Relaxed structures: TiNb2TaC4

In TiNb2TaC4, one Ta atom in 4 was replaced by Sc, Hf or W. All runs used one cell of 32 atoms, in which the atoms and the lattice relaxed.

Sc substituting for Ta in TiNb2TaC4 (P2/m), 1 in 4, relaxed in r2SCAN:
{"group": "C2/m", "cell": {"a": 10.892, "b": 12.584, "c": 6.292, "beta": 125.23}, "sites": [["C", "4i", 0.2473, 0.5, 0.2501], ["C", "4i", 0.2487, 0.5, 0.7449], ["C", "8j", 0.0018, 0.1275, 0.2494], ["C", "8j", 0.0022, 0.3755, 0.255], ["C", "8j", 0.2494, 0.2499, 0.7454], ["Nb", "2a", 0, 0, 0], ["Nb", "2b", 0, 0.5, 0], ["Nb", "4g", 0, 0.2523, 0], ["Nb", "8j", 0.2488, 0.1248, 0.998], ["Sc", "2c", 0, 0, 0.5], ["Ta", "2d", 0, 0.5, 0.5], ["Ta", "4h", 0, 0.2499, 0.5], ["Ti", "8j", 0.249, 0.125, 0.499]]}

Sc substituting for Ta in TiNb2TaC4 (P2/m), 1 in 4, relaxed in PBEsol:
{"group": "C2/m", "cell": {"a": 10.817, "b": 12.497, "c": 6.248, "beta": 125.25}, "sites": [["C", "4i", 0.2477, 0.5, 0.251], ["C", "4i", 0.249, 0.5, 0.7448], ["C", "8j", 0.002, 0.1271, 0.2497], ["C", "8j", 0.0024, 0.3754, 0.2545], ["C", "8j", 0.2497, 0.2499, 0.7453], ["Nb", "2a", 0, 0, 0], ["Nb", "2b", 0, 0.5, 0], ["Nb", "4g", 0, 0.252, 0], ["Nb", "8j", 0.2491, 0.1248, 0.9984], ["Sc", "2c", 0, 0, 0.5], ["Ta", "2d", 0, 0.5, 0.5], ["Ta", "4h", 0, 0.2498, 0.5], ["Ti", "8j", 0.2492, 0.1249, 0.4993]]}

Hf substituting for Ta in TiNb2TaC4 (P2/m), 1 in 4, relaxed in r2SCAN:
{"group": "C2/m", "cell": {"a": 10.893, "b": 12.596, "c": 6.298, "beta": 125.19}, "sites": [["C", "4i", 0.2479, 0.5, 0.2513], ["C", "4i", 0.2487, 0.5, 0.7447], ["C", "8j", 0.002, 0.1271, 0.2506], ["C", "8j", 0.0024, 0.3754, 0.2552], ["C", "8j", 0.2492, 0.25, 0.745], ["Hf", "2c", 0, 0, 0.5], ["Nb", "2a", 0, 0, 0], ["Nb", "2b", 0, 0.5, 0], ["Nb", "4g", 0, 0.2512, 0], ["Nb", "8j", 0.2493, 0.3748, 0.9991], ["Ta", "2d", 0, 0.5, 0.5], ["Ta", "4h", 0, 0.2504, 0.5], ["Ti", "8j", 0.2494, 0.3748, 0.4996]]}

Hf substituting for Ta in TiNb2TaC4 (P2/m), 1 in 4, relaxed in PBEsol:
{"group": "C2/m", "cell": {"a": 10.819, "b": 12.514, "c": 6.253, "beta": 125.2}, "sites": [["C", "4i", 0.2477, 0.5, 0.2516], ["C", "4i", 0.249, 0.5, 0.7446], ["C", "8j", 0.0022, 0.127, 0.2504], ["C", "8j", 0.0025, 0.3754, 0.2547], ["C", "8j", 0.2494, 0.2499, 0.745], ["Hf", "2c", 0, 0, 0.5], ["Nb", "2a", 0, 0, 0], ["Nb", "2b", 0, 0.5, 0], ["Nb", "4g", 0, 0.2512, 0], ["Nb", "8j", 0.2495, 0.3748, 0.9992], ["Ta", "2d", 0, 0.5, 0.5], ["Ta", "4h", 0, 0.2504, 0.5], ["Ti", "8j", 0.2496, 0.3748, 0.4998]]}

W substituting for Ta in TiNb2TaC4 (P2/m), 1 in 4, relaxed in r2SCAN:
{"group": "C2/m", "cell": {"a": 10.853, "b": 12.543, "c": 6.271, "beta": 125.25}, "sites": [["C", "4i", 0.2478, 0, 0.7426], ["C", "4i", 0.2492, 0.5, 0.7445], ["C", "8j", 0.0024, 0.3746, 0.2544], ["C", "8j", 0.0029, 0.1241, 0.2568], ["C", "8j", 0.2484, 0.2499, 0.7439], ["Nb", "2a", 0, 0, 0], ["Nb", "2b", 0, 0.5, 0], ["Nb", "4g", 0, 0.2498, 0], ["Nb", "8j", 0.2485, 0.1246, 0.9977], ["Ta", "2d", 0, 0.5, 0.5], ["Ta", "4h", 0, 0.2495, 0.5], ["Ti", "8j", 0.2488, 0.1247, 0.4985], ["W", "2c", 0, 0, 0.5]]}

W substituting for Ta in TiNb2TaC4 (P2/m), 1 in 4, relaxed in PBEsol:
{"group": "C2/m", "cell": {"a": 10.781, "b": 12.461, "c": 6.228, "beta": 125.24}, "sites": [["C", "4i", 0.2478, 0, 0.7422], ["C", "4i", 0.2494, 0.5, 0.7444], ["C", "8j", 0.0025, 0.3746, 0.254], ["C", "8j", 0.003, 0.1239, 0.2565], ["C", "8j", 0.2487, 0.2499, 0.7439], ["Nb", "2a", 0, 0, 0], ["Nb", "2b", 0, 0.5, 0], ["Nb", "4g", 0, 0.2495, 0], ["Nb", "8j", 0.2489, 0.1247, 0.9983], ["Ta", "2d", 0, 0.5, 0.5], ["Ta", "4h", 0, 0.2495, 0.5], ["Ti", "8j", 0.2492, 0.1248, 0.499], ["W", "2c", 0, 0, 0.5]]}
